Relaxed structures: BeCN2

The outermost plane of C on both faces of a (100) film of BeCN2 was replaced by Si or Ge. The film has 24 atoms in its cell. They relaxed, at the in-plane lattice that an earlier step gave it.

A (100) film of BeCN2, about 9 Å thick (on the ordered crystal's own axes), relaxed in PBEsol:
24
Lattice="2.961 0 0 0 8.582 0 0 0 20.4026" pbc="T T F"
N 0 5.055 6.277
C 0 6.321 6.47
Be 1.481 4.442 6.692
N 0 7.477 6.722
N 1.481 0.927 7.904
C 1.481 2.149 7.927
Be 0 8.575 7.949
N 1.481 3.377 7.96
Be 1.481 4.353 9.431
N 0 5.287 9.385
C 0 6.516 9.462
N 0 7.739 9.522
C 1.481 2.225 10.941
N 1.481 3.448 10.88
Be 0 0.062 10.971
N 1.481 0.996 11.018
N 0 7.668 12.443
Be 1.481 4.284 12.453
N 0 5.218 12.498
C 0 6.44 12.476
Be 0 0.151 13.711
N 1.481 3.186 13.68
C 1.481 2.03 13.932
N 1.481 0.764 14.126

A (100) film of BeCN2, about 9 Å thick (on the ordered crystal's own axes), with Si for the outermost C, relaxed in PBEsol:
24
Lattice="2.961 0 0 0 8.582 0 0 0 20.8483" pbc="T T F"
N 0 4.751 6.129
Be 1.481 4.191 6.613
Si 0 6.3 6.645
N 0 7.835 6.964
N 1.481 3.382 8.053
C 1.481 2.168 8.227
Be 0 0.059 8.371
N 1.481 0.969 8.436
N 0 5.333 9.4
Be 1.481 4.387 9.464
C 0 6.533 9.716
N 0 7.729 9.939
N 1.481 3.438 10.91
C 1.481 2.242 11.133
Be 0 0.096 11.385
N 1.481 1.042 11.448
N 0 5.26 12.412
Be 1.481 4.35 12.477
C 0 6.459 12.622
N 0 7.673 12.796
N 1.481 3.544 13.884
Si 1.481 2.009 14.203
Be 0 8.482 14.235
N 1.481 0.46 14.719

A (100) film of BeCN2, about 9 Å thick (on the ordered crystal's own axes), with Ge for the outermost C, relaxed in PBEsol:
24
Lattice="2.961 0 0 0 8.582 0 0 0 20.8483" pbc="T T F"
N 0 4.683 6.112
Ge 0 6.365 6.519
Be 1.481 4.165 6.623
N 0 7.981 6.846
N 1.481 3.378 8.08
C 1.481 2.162 8.238
Be 0 0.058 8.356
N 1.481 0.961 8.43
N 0 5.299 9.447
Be 1.481 4.363 9.502
C 0 6.508 9.703
N 0 7.714 9.887
N 1.481 3.423 10.961
C 1.481 2.217 11.145
Be 0 0.072 11.346
N 1.481 1.008 11.401
N 0 5.252 12.419
Be 1.481 4.349 12.492
C 0 6.453 12.61
N 0 7.669 12.768
N 1.481 3.69 14.003
Be 0 8.456 14.225
Ge 1.481 2.074 14.329
N 1.481 0.392 14.737
